Relaxed structures: AuAsSe

Hydrostatic pressure was applied to AuAsSe. The atoms and the lattice relaxed at each pressure.

AuAsSe (P21/m), unstable to distortion according to a learned potential, relaxed in LDA (SIESTA):
{"group": "P2_1/m", "cell": {"a": 3.921, "b": 3.734, "c": 8.16, "beta": 91.91}, "sites": [["As", "2e", 0.2875, 0.25, 0.977], ["Au", "2e", 0.2574, 0.25, 0.6681], ["Se", "2e", 0.2415, 0.25, 0.3443]]}

AuAsSe (P21/m), at 1.5 GPa, relaxed in r2SCAN (VASP) (doubtful):
{"group": "P2_1/m", "cell": {"a": 3.972, "b": 3.735, "c": 8.229, "beta": 92.97}, "sites": [["As", "2e", 0.2975, 0.25, 0.9735], ["Au", "2e", 0.2658, 0.25, 0.6673], ["Se", "2e", 0.235, 0.25, 0.3484]]}

AuAsSe (P21/m), at 1.5 GPa, relaxed in PBEsol (GPAW):
{"group": "P2_1/m", "cell": {"a": 3.888, "b": 3.743, "c": 8.109, "beta": 91.5}, "sites": [["As", "2e", 0.2869, 0.25, 0.9809], ["Au", "2e", 0.2518, 0.25, 0.6677], ["Se", "2e", 0.2458, 0.25, 0.3379]]}

AuAsSe (P21/m), at 1.5 GPa, relaxed in LDA (SIESTA):
{"group": "P2_1/m", "cell": {"a": 3.899, "b": 3.719, "c": 8.114, "beta": 91.71}, "sites": [["As", "2e", 0.2857, 0.25, 0.9782], ["Au", "2e", 0.2556, 0.25, 0.6681], ["Se", "2e", 0.2428, 0.25, 0.3427]]}

AuAsSe (P21/m), at 3 GPa, relaxed in r2SCAN (VASP) (doubtful):
{"group": "P2_1/m", "cell": {"a": 3.93, "b": 3.726, "c": 8.152, "beta": 92.11}, "sites": [["As", "2e", 0.2937, 0.25, 0.9771], ["Au", "2e", 0.2583, 0.25, 0.6677], ["Se", "2e", 0.2405, 0.25, 0.343]]}

AuAsSe (P21/m), at 3 GPa, relaxed in PBEsol (GPAW):
{"group": "P2_1/m", "cell": {"a": 3.864, "b": 3.73, "c": 8.068, "beta": 91.43}, "sites": [["As", "2e", 0.2852, 0.25, 0.9818], ["Au", "2e", 0.2501, 0.25, 0.6678], ["Se", "2e", 0.2473, 0.25, 0.3369]]}

AuAsSe (P21/m), at 3 GPa, relaxed in LDA (SIESTA):
{"group": "P2_1/m", "cell": {"a": 3.878, "b": 3.706, "c": 8.075, "beta": 91.65}, "sites": [["As", "2e", 0.2842, 0.25, 0.9791], ["Au", "2e", 0.2534, 0.25, 0.6681], ["Se", "2e", 0.2449, 0.25, 0.3415]]}

AuAsSe (P21/m), at 4.5 GPa, relaxed in r2SCAN (VASP) (doubtful):
{"group": "P2_1/m", "cell": {"a": 3.901, "b": 3.715, "c": 8.106, "beta": 91.84}, "sites": [["As", "2e", 0.2915, 0.25, 0.9788], ["Au", "2e", 0.2555, 0.25, 0.668], ["Se", "2e", 0.2428, 0.25, 0.3408]]}

AuAsSe (P21/m), at 4.5 GPa, relaxed in PBEsol (GPAW):
{"group": "P2_1/m", "cell": {"a": 3.842, "b": 3.717, "c": 8.034, "beta": 91.42}, "sites": [["As", "2e", 0.2837, 0.25, 0.9825], ["Au", "2e", 0.2489, 0.25, 0.6678], ["Se", "2e", 0.2485, 0.25, 0.3364]]}

AuAsSe (P21/m), at 4.5 GPa, relaxed in LDA (SIESTA):
{"group": "P2_1/m", "cell": {"a": 3.86, "b": 3.692, "c": 8.041, "beta": 91.58}, "sites": [["As", "2e", 0.2829, 0.25, 0.9797], ["Au", "2e", 0.2525, 0.25, 0.6681], ["Se", "2e", 0.2456, 0.25, 0.3407]]}

AuAsSe (P21/m), at 6 GPa, relaxed in r2SCAN (VASP) (doubtful):
{"group": "P2_1/m", "cell": {"a": 3.877, "b": 3.703, "c": 8.066, "beta": 91.7}, "sites": [["As", "2e", 0.2897, 0.25, 0.9799], ["Au", "2e", 0.2539, 0.25, 0.6681], ["Se", "2e", 0.2442, 0.25, 0.3395]]}

AuAsSe (P21/m), at 6 GPa, relaxed in PBEsol (GPAW):
{"group": "P2_1/m", "cell": {"a": 3.823, "b": 3.705, "c": 8.0, "beta": 91.39}, "sites": [["As", "2e", 0.2822, 0.25, 0.9832], ["Au", "2e", 0.2479, 0.25, 0.6679], ["Se", "2e", 0.2495, 0.25, 0.3358]]}

AuAsSe (P21/m), at 6 GPa, relaxed in LDA (SIESTA):
{"group": "P2_1/m", "cell": {"a": 3.843, "b": 3.68, "c": 8.007, "beta": 91.59}, "sites": [["As", "2e", 0.2817, 0.25, 0.9803], ["Au", "2e", 0.2511, 0.25, 0.668], ["Se", "2e", 0.2469, 0.25, 0.3399]]}
